Relaxed structures: Ti6Mo6Al23Ga

A second Ga atom was put on Al sites at different distances from the first, in Ga-doped TiMoAl4. All runs used one cell of 36 atoms, in which the atoms and the lattice relaxed.

Ti6Mo6Al23Ga (Imm2), relaxed in r2SCAN:
{"group": "Imm2", "cell": {"a": 7.856, "b": 11.581, "c": 12.077}, "sites": [["Al", "2a", 0, 0, 0.2472], ["Al", "2a", 0, 0, 0.5787], ["Al", "2a", 0, 0, 0.924], ["Al", "2b", 0, 0.5, 0.425], ["Al", "2b", 0, 0.5, 0.753], ["Al", "4c", 0.248, 0, 0.7533], ["Al", "4d", 0, 0.1667, 0.4251], ["Al", "4d", 0, 0.1676, 0.076], ["Al", "4d", 0, 0.1677, 0.7515], ["Al", "4d", 0, 0.3327, 0.2526], ["Al", "4d", 0, 0.3327, 0.577], ["Al", "4d", 0, 0.3368, 0.9244], ["Al", "8e", 0.2494, 0.3339, 0.7492], ["Ga", "2b", 0, 0.5, 0.0779], ["Mo", "4c", 0.2423, 0, 0.4005], ["Mo", "8e", 0.2496, 0.1703, 0.9019], ["Ti", "4c", 0.2492, 0.5, 0.5935], ["Ti", "8e", 0.2487, 0.3348, 0.0956]]}

Ti6Mo6Al23Ga (Imm2), relaxed in PBEsol:
{"group": "Imm2", "cell": {"a": 7.919, "b": 11.505, "c": 11.965}, "sites": [["Al", "2a", 0, 0, 0.248], ["Al", "2a", 0, 0, 0.5761], ["Al", "2b", 0, 0.5, 0.0765], ["Al", "2b", 0, 0.5, 0.4211], ["Al", "2b", 0, 0.5, 0.7516], ["Al", "4c", 0.2484, 0.5, 0.2452], ["Al", "4d", 0, 0.163, 0.0763], ["Al", "4d", 0, 0.1674, 0.7464], ["Al", "4d", 0, 0.1676, 0.4239], ["Al", "4d", 0, 0.3321, 0.9244], ["Al", "4d", 0, 0.3322, 0.2472], ["Al", "4d", 0, 0.3346, 0.576], ["Al", "8e", 0.2497, 0.1658, 0.2511], ["Ga", "2a", 0, 0, 0.9217], ["Mo", "4c", 0.2457, 0.5, 0.5986], ["Mo", "8e", 0.2496, 0.3276, 0.0968], ["Ti", "4c", 0.2495, 0, 0.4082], ["Ti", "8e", 0.2489, 0.1648, 0.9052]]}

Ti3Mo3Al11Ga (Cm), close pair, relaxed in r2SCAN (doubtful: the cells may differ in a second way, such as a distortion that only some of them made, so their differences needn't come from the stated change):
{"group": "Cm", "cell": {"a": 16.624, "b": 7.951, "c": 11.522, "beta": 133.84}, "sites": [["Al", "2a", 0.0765, 0, 0.6635], ["Al", "2a", 0.0766, 0.5, 0.6607], ["Al", "2a", 0.0767, 0, 0.3262], ["Al", "2a", 0.0767, 0.5, 0.3272], ["Al", "2a", 0.0771, 0.5, 0.9926], ["Al", "2a", 0.2456, 0.5, 0.3281], ["Al", "2a", 0.2458, 0.5, 0.6635], ["Al", "2a", 0.2481, 0, 0.3306], ["Al", "2a", 0.2482, 0, 0.6658], ["Al", "2a", 0.2486, 0, 0.9987], ["Al", "2a", 0.2503, 0.5, 0.0001], ["Al", "2a", 0.4216, 0, 0.6718], ["Al", "2a", 0.4228, 0.5, 0.0055], ["Al", "2a", 0.4234, 0.5, 0.3411], ["Al", "2a", 0.4238, 0, 0.3413], ["Al", "2a", 0.4242, 0, 0.0065], ["Al", "4b", 0.2456, 0.2483, 0.4956], ["Al", "4b", 0.2509, 0.2499, 0.8351], ["Al", "4b", 0.2514, 0.2515, 0.1672], ["Ga", "2a", 0.0748, 0, 0.9887], ["Ga", "2a", 0.4191, 0.5, 0.6681], ["Mo", "4b", 0.097, 0.2477, 0.5187], ["Mo", "4b", 0.0971, 0.2483, 0.1752], ["Mo", "4b", 0.0986, 0.2519, 0.849], ["Ti", "4b", 0.4055, 0.2505, 0.4905], ["Ti", "4b", 0.4059, 0.2509, 0.8208], ["Ti", "4b", 0.4081, 0.2491, 0.158]]}

Ti3Mo3Al11Ga (Cm), close pair, relaxed in PBEsol (doubtful: the cells may differ in a second way, such as a distortion that only some of them made, so their differences needn't come from the stated change):
{"group": "Cm", "cell": {"a": 16.568, "b": 7.937, "c": 11.497, "beta": 133.91}, "sites": [["Al", "2a", 0.0752, 0, 0.9933], ["Al", "2a", 0.0754, 0, 0.6576], ["Al", "2a", 0.0757, 0.5, 0.6578], ["Al", "2a", 0.0765, 0.5, 0.9943], ["Al", "2a", 0.0784, 0, 0.3281], ["Al", "2a", 0.2495, 0.5, 0.9997], ["Al", "2a", 0.2509, 0, 0.0005], ["Al", "2a", 0.2522, 0, 0.6701], ["Al", "2a", 0.2525, 0, 0.3348], ["Al", "2a", 0.2544, 0.5, 0.3368], ["Al", "2a", 0.2546, 0.5, 0.6721], ["Al", "2a", 0.4231, 0.5, 0.0083], ["Al", "2a", 0.4234, 0.5, 0.6732], ["Al", "2a", 0.4235, 0, 0.674], ["Al", "2a", 0.4235, 0.5, 0.3385], ["Al", "2a", 0.4237, 0, 0.3363], ["Al", "4b", 0.248, 0.2512, 0.8323], ["Al", "4b", 0.2489, 0.2499, 0.1644], ["Al", "4b", 0.2556, 0.2486, 0.5057], ["Ga", "2a", 0.0804, 0.5, 0.3311], ["Ga", "2a", 0.4252, 0, 0.0119], ["Mo", "4b", 0.4014, 0.2515, 0.1505], ["Mo", "4b", 0.4034, 0.2482, 0.8271], ["Mo", "4b", 0.4035, 0.2481, 0.4804], ["Ti", "4b", 0.0912, 0.2493, 0.8414], ["Ti", "4b", 0.0944, 0.251, 0.1798], ["Ti", "4b", 0.0945, 0.2507, 0.509]]}

Ti3Mo3Al11Ga (Cm), middle pair, relaxed in r2SCAN (doubtful: the cells may differ in a second way, such as a distortion that only some of them made, so their differences needn't come from the stated change):
{"group": "Cm", "cell": {"a": 16.577, "b": 7.996, "c": 11.462, "beta": 133.74}, "sites": [["Al", "2a", 0.0751, 0, 0.6585], ["Al", "2a", 0.0786, 0.5, 0.6619], ["Al", "2a", 0.0796, 0.5, 0.9966], ["Al", "2a", 0.0797, 0.5, 0.3293], ["Al", "2a", 0.249, 0, 0.6661], ["Al", "2a", 0.2492, 0, 0.9987], ["Al", "2a", 0.2529, 0, 0.3362], ["Al", "2a", 0.2542, 0.5, 0.3376], ["Al", "2a", 0.2549, 0.5, 0.0041], ["Al", "2a", 0.2551, 0.5, 0.6725], ["Al", "2a", 0.4219, 0.5, 0.3367], ["Al", "2a", 0.422, 0.5, 0.6739], ["Al", "2a", 0.422, 0.5, 0.0053], ["Al", "2a", 0.4241, 0, 0.6737], ["Al", "2a", 0.4241, 0, 0.3411], ["Al", "2a", 0.4242, 0, 0.0076], ["Al", "4b", 0.2494, 0.2514, 0.8328], ["Al", "4b", 0.2516, 0.2534, 0.168], ["Al", "4b", 0.2517, 0.2534, 0.5019], ["Ga", "2a", 0.0764, 0, 0.9937], ["Ga", "2a", 0.0765, 0, 0.3259], ["Mo", "4b", 0.4027, 0.2433, 0.1513], ["Mo", "4b", 0.4027, 0.2428, 0.8209], ["Mo", "4b", 0.4035, 0.2475, 0.4867], ["Ti", "4b", 0.0926, 0.2494, 0.8435], ["Ti", "4b", 0.0926, 0.2494, 0.5083], ["Ti", "4b", 0.0936, 0.2479, 0.1769]]}

Ti3Mo3Al11Ga (Cm), middle pair, relaxed in PBEsol (doubtful: the cells may differ in a second way, such as a distortion that only some of them made, so their differences needn't come from the stated change):
{"group": "Cm", "cell": {"a": 16.539, "b": 7.965, "c": 11.449, "beta": 133.81}, "sites": [["Al", "2a", 0.0752, 0.5, 0.9919], ["Al", "2a", 0.0768, 0, 0.9936], ["Al", "2a", 0.0782, 0, 0.661], ["Al", "2a", 0.0784, 0, 0.3289], ["Al", "2a", 0.2503, 0.5, 0.3332], ["Al", "2a", 0.2503, 0.5, 0.0007], ["Al", "2a", 0.2535, 0, 0.6702], ["Al", "2a", 0.2535, 0, 0.0043], ["Al", "2a", 0.2539, 0.5, 0.6706], ["Al", "2a", 0.2539, 0, 0.3365], ["Al", "2a", 0.4229, 0, 0.0085], ["Al", "2a", 0.4229, 0, 0.6708], ["Al", "2a", 0.423, 0, 0.3396], ["Al", "2a", 0.4239, 0.5, 0.6738], ["Al", "2a", 0.4239, 0.5, 0.0077], ["Al", "2a", 0.424, 0.5, 0.3403], ["Al", "4b", 0.2489, 0.2493, 0.1655], ["Al", "4b", 0.2516, 0.2477, 0.8354], ["Al", "4b", 0.2521, 0.2477, 0.5017], ["Ga", "2a", 0.0767, 0.5, 0.6593], ["Ga", "2a", 0.0769, 0.5, 0.3276], ["Mo", "4b", 0.4026, 0.254, 0.1548], ["Mo", "4b", 0.4027, 0.2545, 0.4834], ["Mo", "4b", 0.4037, 0.2506, 0.8208], ["Ti", "4b", 0.0925, 0.2506, 0.8414], ["Ti", "4b", 0.0927, 0.2505, 0.1773], ["Ti", "4b", 0.094, 0.2521, 0.5106]]}

Ti3Mo3Al11Ga (Cm), far pair, relaxed in r2SCAN (doubtful: the cells may differ in a second way, such as a distortion that only some of them made, so their differences needn't come from the stated change):
{"group": "Cm", "cell": {"a": 16.632, "b": 7.949, "c": 11.525, "beta": 133.86}, "sites": [["Al", "2a", 0.0748, 0, 0.6569], ["Al", "2a", 0.0755, 0, 0.9933], ["Al", "2a", 0.0775, 0.5, 0.995], ["Al", "2a", 0.078, 0.5, 0.6608], ["Al", "2a", 0.0805, 0.5, 0.3302], ["Al", "2a", 0.2475, 0, 0.9974], ["Al", "2a", 0.2521, 0, 0.3346], ["Al", "2a", 0.2526, 0, 0.6701], ["Al", "2a", 0.2532, 0.5, 0.003], ["Al", "2a", 0.2533, 0.5, 0.6709], ["Al", "2a", 0.2544, 0.5, 0.337], ["Al", "2a", 0.4224, 0.5, 0.3358], ["Al", "2a", 0.4226, 0.5, 0.673], ["Al", "2a", 0.4227, 0.5, 0.0091], ["Al", "2a", 0.4238, 0, 0.6737], ["Al", "2a", 0.4241, 0, 0.009], ["Al", "4b", 0.2488, 0.252, 0.1644], ["Al", "4b", 0.2489, 0.2507, 0.8331], ["Al", "4b", 0.2546, 0.2525, 0.5047], ["Ga", "2a", 0.078, 0, 0.3281], ["Ga", "2a", 0.4267, 0, 0.3418], ["Mo", "4b", 0.4013, 0.2438, 0.151], ["Mo", "4b", 0.4031, 0.2471, 0.4811], ["Mo", "4b", 0.4031, 0.2481, 0.8255], ["Ti", "4b", 0.0915, 0.2501, 0.8414], ["Ti", "4b", 0.0942, 0.2484, 0.5092], ["Ti", "4b", 0.0946, 0.2491, 0.1798]]}

Ti3Mo3Al11Ga (Cm), far pair, relaxed in PBEsol (doubtful: the cells may differ in a second way, such as a distortion that only some of them made, so their differences needn't come from the stated change):
{"group": "Cm", "cell": {"a": 16.569, "b": 7.939, "c": 11.496, "beta": 133.93}, "sites": [["Al", "2a", 0.0747, 0, 0.6564], ["Al", "2a", 0.075, 0, 0.9932], ["Al", "2a", 0.0762, 0.5, 0.9941], ["Al", "2a", 0.0768, 0.5, 0.6591], ["Al", "2a", 0.0799, 0.5, 0.3298], ["Al", "2a", 0.2479, 0, 0.998], ["Al", "2a", 0.2521, 0.5, 0.0019], ["Al", "2a", 0.2531, 0, 0.3352], ["Al", "2a", 0.2534, 0.5, 0.6712], ["Al", "2a", 0.2536, 0, 0.6712], ["Al", "2a", 0.2541, 0.5, 0.3365], ["Al", "2a", 0.4229, 0.5, 0.3356], ["Al", "2a", 0.423, 0.5, 0.6732], ["Al", "2a", 0.4232, 0.5, 0.0103], ["Al", "2a", 0.4238, 0, 0.6736], ["Al", "2a", 0.4239, 0, 0.0094], ["Al", "4b", 0.2481, 0.2515, 0.1636], ["Al", "4b", 0.2485, 0.2503, 0.833], ["Al", "4b", 0.2559, 0.2518, 0.5059], ["Ga", "2a", 0.0783, 0, 0.3284], ["Ga", "2a", 0.4263, 0, 0.3408], ["Mo", "4b", 0.4013, 0.245, 0.1514], ["Mo", "4b", 0.4036, 0.2483, 0.4795], ["Mo", "4b", 0.4036, 0.2493, 0.8276], ["Ti", "4b", 0.0908, 0.2501, 0.8406], ["Ti", "4b", 0.0944, 0.2484, 0.5089], ["Ti", "4b", 0.0947, 0.2489, 0.1803]]}
